Relaxed structures: Y3Te2S2

Films of Y3Te2S2 with (001) faces were cut to different thicknesses. Each has the bulk's composition, and bare surfaces. Indices refer to the conventional cell of the ordered crystal (C2/m). The in-plane lattice was held at the bulk's, and all atoms relaxed.

Y3Te2S2 (C2/m), relaxed in r2SCAN:
{"group": "C2/m", "cell": {"a": 13.336, "b": 4.034, "c": 7.37, "beta": 98.07}, "sites": [["S", "4i", 0.1299, 0.5, 0.9044], ["Te", "4i", 0.1177, 0, 0.3793], ["Y", "2a", 0, 0, 0], ["Y", "4i", 0.2402, 0, 0.7615]]}

Y3Te2S2 (C2/m), relaxed in PBEsol:
{"group": "C2/m", "cell": {"a": 13.142, "b": 3.966, "c": 7.248, "beta": 98.06}, "sites": [["S", "4i", 0.129, 0.5, 0.9002], ["Te", "4i", 0.1148, 0, 0.3833], ["Y", "2a", 0, 0, 0], ["Y", "4i", 0.2423, 0, 0.7627]]}

Y3Te2S2 (C2/m), relaxed in r2SCAN+rVV10:
{"group": "C2/m", "cell": {"a": 13.28, "b": 4.013, "c": 7.325, "beta": 98.03}, "sites": [["S", "4i", 0.1296, 0.5, 0.9027], ["Te", "4i", 0.1164, 0, 0.381], ["Y", "2a", 0, 0, 0], ["Y", "4i", 0.241, 0, 0.7612]]}

The (001) surface of Y3Te2S2 (C2/m), 7.2 Å film, relaxed in r2SCAN:
7
Lattice="4.0354 0 0 -2.0177 6.667 0 0 0 18.4996" pbc="T T F"
Te 0 2.269 6.445
Y 2.018 4.1 7.642
S 0 5.871 8.456
Y 0 1.031 9.25
S 2.018 2.858 10.043
Y 0 4.63 10.858
Te 2.018 6.461 12.054

The (001) surface of Y3Te2S2 (C2/m), 7.2 Å film, relaxed in PBEsol:
7
Lattice="3.9663 0 0 -1.9831 6.5697 0 0 0 18.4996" pbc="T T F"
Te 0 2.203 6.467
Y 1.983 4.035 7.67
S 0 5.793 8.444
Y 0 1.016 9.25
S 1.983 2.809 10.056
Y 0 4.568 10.83
Te 1.983 6.399 12.032

The (001) surface of Y3Te2S2 (C2/m), 7.2 Å film, relaxed in r2SCAN+rVV10:
7
Lattice="4.0119 0 0 -2.0059 6.6407 0 0 0 18.4996" pbc="T T F"
Te 0 2.243 6.448
Y 2.006 4.083 7.64
S 0 5.848 8.456
Y 0 1.027 9.25
S 2.006 2.847 10.044
Y 0 4.612 10.859
Te 2.006 6.452 12.052

The (001) surface of Y3Te2S2 (C2/m), 14.4 Å film, relaxed in r2SCAN:
14
Lattice="4.0354 0 0 -2.0177 6.667 0 0 0 25.6761" pbc="T T F"
Te 0 2.278 6.373
Y 2.018 4.094 7.616
S 0 5.811 8.47
Y 0 0.991 9.132
S 2.018 2.804 9.957
Y 0 4.461 10.975
Te 2.018 6.529 11.932
Te 0 3.232 13.745
Y 2.018 5.3 14.701
S 2.018 0.29 15.719
Y 0 2.103 16.544
S 2.018 3.95 17.206
Y 0 5.667 18.06
Te 0 0.816 19.303

The (001) surface of Y3Te2S2 (C2/m), 14.4 Å film, relaxed in PBEsol:
14
Lattice="3.9663 0 0 -1.9831 6.5697 0 0 0 25.6761" pbc="T T F"
Te 0 2.214 6.455
Y 1.983 4.026 7.704
S 0 5.735 8.516
Y 0 0.976 9.197
S 1.983 2.758 10.031
Y 0 4.419 10.999
Te 1.983 6.478 11.973
Te 0 3.141 13.703
Y 1.983 5.2 14.677
S 1.983 0.291 15.645
Y 0 2.072 16.479
S 1.983 3.884 17.16
Y 0 5.592 17.972
Te 0 0.835 19.221

The (001) surface of Y3Te2S2 (C2/m), 14.4 Å film, relaxed in r2SCAN+rVV10:
14
Lattice="4.0119 0 0 -2.0059 6.6407 0 0 0 25.6761" pbc="T T F"
Te 0 2.254 6.395
Y 2.006 4.079 7.633
S 0 5.793 8.484
Y 0 0.991 9.155
S 2.006 2.797 9.979
Y 0 4.455 10.986
Te 2.006 6.523 11.948
Te 0 3.2 13.728
Y 2.006 5.268 14.69
S 2.006 0.285 15.697
Y 0 2.091 16.521
S 2.006 3.929 17.192
Y 0 5.644 18.043
Te 0 0.828 19.281

The (001) surface of Y3Te2S2 (C2/m), 21.5 Å film, relaxed in r2SCAN:
21
Lattice="4.0354 0 0 -2.0177 6.667 0 0 0 32.8526" pbc="T T F"
Te 0 2.257 6.304
Y 2.018 4.072 7.545
S 0 5.796 8.397
Y 0 0.972 9.065
S 2.018 2.784 9.89
Y 0 4.453 10.891
Te 2.018 6.506 11.874
Te 0 3.23 13.665
Y 2.018 5.285 14.676
S 2.018 0.226 15.732
Y 0 2.063 16.426
S 2.018 3.9 17.12
Y 0 5.508 18.177
Te 0 0.895 19.188
Te 0 4.286 20.979
Y 2.018 6.34 21.962
S 2.018 1.342 22.962
Y 0 3.153 23.788
S 2.018 4.997 24.456
Y 2.018 0.053 25.308
Te 0 1.868 26.549

The (001) surface of Y3Te2S2 (C2/m), 21.5 Å film, relaxed in PBEsol:
21
Lattice="3.9663 0 0 -1.9831 6.5697 0 0 0 32.8526" pbc="T T F"
Te 0 2.153 6.438
Y 1.983 3.963 7.687
S 0 5.681 8.492
Y 0 0.919 9.181
S 1.983 2.7 10.02
Y 0 4.378 10.967
Te 1.983 6.426 11.966
Te 0 3.13 13.683
Y 1.983 5.178 14.712
S 1.983 0.227 15.715
Y 0 2.033 16.426
S 1.983 3.838 17.138
Y 0 5.457 18.141
Te 0 0.935 19.169
Te 0 4.209 20.887
Y 1.983 6.257 21.886
S 1.983 1.365 22.833
Y 0 3.146 23.672
S 1.983 4.954 24.361
Y 1.983 0.102 25.166
Te 0 1.912 26.415

The (001) surface of Y3Te2S2 (C2/m), 21.5 Å film, relaxed in r2SCAN+rVV10:
21
Lattice="4.0119 0 0 -2.0059 6.6407 0 0 0 32.8526" pbc="T T F"
Te 0 2.242 6.348
Y 2.006 4.066 7.585
S 0 5.787 8.434
Y 0 0.981 9.111
S 2.006 2.785 9.935
Y 0 4.455 10.926
Te 2.006 6.509 11.913
Te 0 3.202 13.669
Y 2.006 5.256 14.685
S 2.006 0.227 15.725
Y 0 2.055 16.426
S 2.006 3.882 17.127
Y 0 5.494 18.168
Te 0 0.907 19.184
Te 0 4.241 20.94
Y 2.006 6.295 21.927
S 2.006 1.324 22.917
Y 0 3.128 23.742
S 2.006 4.963 24.419
Y 2.006 0.044 25.268
Te 0 1.867 26.504
